Trigonal Nb2MoReTe8 from first principles

This crystal was built from Nb2MoReS8 (P3m1; itself made from MoS2 by substitution) by replacing S by Te.

How was it computed?
Structure relaxed by r2SCAN+rVV10 in our DFT code. Also run on that structure: the hybrid HSE06 (our DFT code) and MS0 (VASP). Relaxed separately: rVV10 (our DFT code).

Computing times, on virtual CPUs of a shared AMD EPYC server
Method | k-points | One run
r2SCAN+rVV10 (our DFT code) | 9×9×1 | 72 s on 2 CPUs
rVV10 (our DFT code) | 9×9×1 | 2.2 min on 1 CPU
r2SCAN (our DFT code) | 9×9×1 | 2.2 min on 1 CPU
MS0 (VASP) | 9×9×1 | not given
HSE06 (our DFT code) | 9×9×1 | 1.9 min on 12 CPUs
One run is the wall time to compute the 12-atom cell from scratch, at fixed geometry with those k-points, plus any analysis of its bands, orbitals and charges, which differs between methods.

A machine-learned potential finds that this structure, once disturbed, distorts and gains at least 23 meV per atom. r2SCAN+rVV10 tends to overstate a metal's moments. HSE06 tends to make a metal's bands too wide and its moments too large, so a GGA is often nearer to measurement. MS0 is the first meta-GGA “made simple”. The density of states is a broadened average over interpolated bands, and can be 20% or more from the value at the Fermi level itself. The spins were started parallel, and another order may lie lower.

Where are the atoms?
Trigonal, P3m1 (No. 156), with a = 3.646 Å, c = 27.837 Å
Te 1b (1/3, 2/3, 0.3089), 1a (0, 0, 0.1853), 1b (1/3, 2/3, 0.4352), 1a (0, 0, 0.0651), 1b (1/3, 2/3, 0.8124), 1a (0, 0, 0.6904), 1b (1/3, 2/3, 0.9447), 1a (0, 0, 0.5580)
Nb 1b (1/3, 2/3, 0.6243), 1a (0, 0, 0.8784)
Mo 1a (0, 0, 0.3718)
Re 1b (1/3, 2/3, 0.1254)

What does the calculation predict?
Property | Method and value
Formation energy (eV/atom) | r2SCAN+rVV10 gives −0.304, rVV10 gives −0.164
Spin moment per atom (μB) | r2SCAN+rVV10 gives 0.17, HSE06 gives 0.19, rVV10 gives 0.04, MS0 gives 0.10
Volume per atom (Å³) | r2SCAN+rVV10 gives 26.71, rVV10 gives 27.45
Density of states within 0.4 eV of E_F (states/eV per atom) | r2SCAN+rVV10 gives 0.41, HSE06 gives 0.24, rVV10 gives 0.62, MS0 gives 0.45

It has no band gap in r2SCAN+rVV10, and the states at the Fermi level are mainly Nb d, Re d and Te p. It has none in HSE06 either.